Relaxed structures: Be4Te3Se

In Be4Te3Se, one Te atom in 12 was replaced by As or Bi. All runs used one cell of 32 atoms, in which the atoms and the lattice relaxed.

As substituting for Te in Be4Te3Se (P-43m), 1 in 12, relaxed in r2SCAN (VASP):
{"group": "I-42m", "cell": {"a": 11.017, "c": 11.007}, "sites": [["As", "2a", 0, 0, 0], ["Be", "8i", 0.1205, 0.1205, 0.8908], ["Be", "8i", 0.1316, 0.1316, 0.3804], ["Be", "16j", 0.1311, 0.3683, 0.6205], ["Se", "8i", 0.2485, 0.2485, 0.0003], ["Te", "2b", 0, 0, 0.5], ["Te", "4c", 0, 0.5, 0], ["Te", "16j", 0, 0.248, 0.2481]]}

As substituting for Te in Be4Te3Se (P-43m), 1 in 12, relaxed in PBEsol (VASP):
{"group": "I-42m", "cell": {"a": 10.926, "c": 10.914}, "sites": [["As", "2a", 0, 0, 0], ["Be", "8i", 0.1211, 0.1211, 0.8906], ["Be", "8i", 0.1316, 0.1316, 0.3804], ["Be", "16j", 0.131, 0.3683, 0.6204], ["Se", "8i", 0.2485, 0.2485, 0.0001], ["Te", "2b", 0, 0, 0.5], ["Te", "4c", 0, 0.5, 0], ["Te", "16j", 0.0002, 0.248, 0.7521]]}

Bi substituting for Te in Be4Te3Se (P-43m), 1 in 12, relaxed in r2SCAN (VASP):
{"group": "I-42m", "cell": {"a": 11.133, "c": 11.026}, "sites": [["Be", "8i", 0.1287, 0.1287, 0.3792], ["Be", "8i", 0.1351, 0.1351, 0.8834], ["Be", "16j", 0.1299, 0.3694, 0.6197], ["Bi", "2a", 0, 0, 0], ["Se", "8i", 0.2468, 0.2468, 0.5005], ["Te", "2b", 0, 0, 0.5], ["Te", "4c", 0, 0.5, 0], ["Te", "16j", 0.0001, 0.2499, 0.7514]]}

Bi substituting for Te in Be4Te3Se (P-43m), 1 in 12, relaxed in PBEsol (VASP):
{"group": "I-42m", "cell": {"a": 11.015, "c": 10.974}, "sites": [["Be", "8i", 0.1293, 0.1293, 0.3797], ["Be", "8i", 0.134, 0.134, 0.8813], ["Be", "16j", 0.1302, 0.3695, 0.6193], ["Bi", "2a", 0, 0, 0], ["Se", "8i", 0.2477, 0.2477, 0.5003], ["Te", "2b", 0, 0, 0.5], ["Te", "4c", 0, 0.5, 0], ["Te", "16j", 0, 0.2502, 0.7507]]}
